Tetragonal FeNiHgPb from first principles

The starting structure is that of NiAl (Pm-3m), with Al replaced by equal parts of Hg and Pb and half of the Ni replaced by Fe in one ordered arrangement.

How was it computed?
PBEsol: plane-wave DFT (VASP), gave the structure
PET-OMat-S: machine-learned potential, relaxed for itself

Computing times, on virtual CPUs of a shared Intel Xeon server
Method | k-points | One run
PBEsol (VASP) | 12×12×6 | 3.6 min on 1 CPU
PET-OMat-S | n/a | under 1 s on 1 CPU
One run is the wall time to compute the 4-atom cell from scratch, at fixed geometry with those k-points, plus any analysis of its bands, orbitals and charges, which differs between methods.

A machine-learned potential finds that this structure, once disturbed, distorts and gains at least 136 meV per atom. The Fermi velocity is from interpolated bands, which at times puts it 10 to 20% too low. The density of states is a broadened average over interpolated bands, and can be 20% or more from the value at the Fermi level itself. Bulk FeNiHgPb was computed with parallel spins. At its relaxed geometry under PBEsol, the lower of two antiparallel starts ends within 15 meV per magnetic atom, so the true order is left open.

Where are the atoms?
Tetragonal, P4mm (No. 99), with a = 3.186 Å, c = 6.547 Å
Fe 1a (0, 0, 0.521)
Ni 1a (0, 0, 0.985)
Hg 1b (1/2, 1/2, 0.756)
Pb 1b (1/2, 1/2, 0.238)

What is known of its stability?
At 0 K, PET-OMat-S finds almost no stiffness against one strain. In PBEsol it is unstable against its elements.

What does the calculation predict?
Property | PBEsol | PET-OMat-S
Formation energy (eV/atom) | 0.400 | 0.448
Spin moment per atom (μB) | 0.66 | n/a
Volume per atom (Å³) | 16.61 | 17.71
Density of states at E_F (states/eV per atom) | 0.84 | n/a
Mean Fermi velocity (10⁵ m/s) | 2.8 | n/a

It has no band gap in PBEsol, and the states at the Fermi level are mainly Fe d and Ni d.